Relaxed structures: Mo3Ni

Films of Mo3Ni with (111) faces were cut to different thicknesses. Each has the bulk's composition, and bare surfaces. The in-plane lattice was held at the bulk's, and all atoms relaxed.

The (111) surface of Mo3Ni (Pm-3m), 4.4 Å film, relaxed in PBEsol (Quantum ESPRESSO):
8
Lattice="5.4109 0 0 -2.7054 4.6859 0 0 0 15.2116" pbc="T T F"
Ni 0 3.124 6.534
Mo 1.369 0.79 6.615
Mo 4.042 0.79 6.615
Mo 2.705 3.105 6.615
Mo 0 1.581 8.597
Mo -1.337 3.896 8.597
Mo 1.337 3.896 8.597
Ni 2.705 1.562 8.678

The (111) surface of Mo3Ni (Pm-3m), 6.6 Å film, relaxed in PBEsol (Quantum ESPRESSO):
12
Lattice="5.4109 0 0 -2.7054 4.6859 0 0 0 17.4233" pbc="T T F"
Mo 1.388 0.801 6.57
Mo 4.023 0.801 6.57
Ni 0 3.124 6.568
Mo 2.705 3.084 6.57
Mo 0 1.562 8.712
Ni 2.705 1.562 8.712
Mo -1.353 3.905 8.712
Mo 1.353 3.905 8.712
Ni 0 0 10.855
Mo 2.705 0.04 10.853
Mo 1.388 2.323 10.853
Mo 4.023 2.323 10.853

The (111) surface of Mo3Ni (Pm-3m), 8.8 Å film, relaxed in PBEsol (Quantum ESPRESSO):
16
Lattice="5.4109 0 0 -2.7054 4.6859 0 0 0 19.6349" pbc="T T F"
Mo 1.38 0.797 6.581
Mo 4.031 0.797 6.581
Ni 0 3.124 6.565
Mo 2.705 3.092 6.581
Mo 0 1.562 8.709
Ni 2.705 1.562 8.711
Mo -1.353 3.905 8.709
Mo 1.353 3.905 8.709
Ni 0 0 10.924
Mo 2.705 0 10.926
Mo -1.353 2.343 10.926
Mo 1.353 2.343 10.926
Mo 1.325 0.765 13.053
Mo 4.086 0.765 13.053
Ni 0 3.124 13.07
Mo 2.705 3.156 13.053
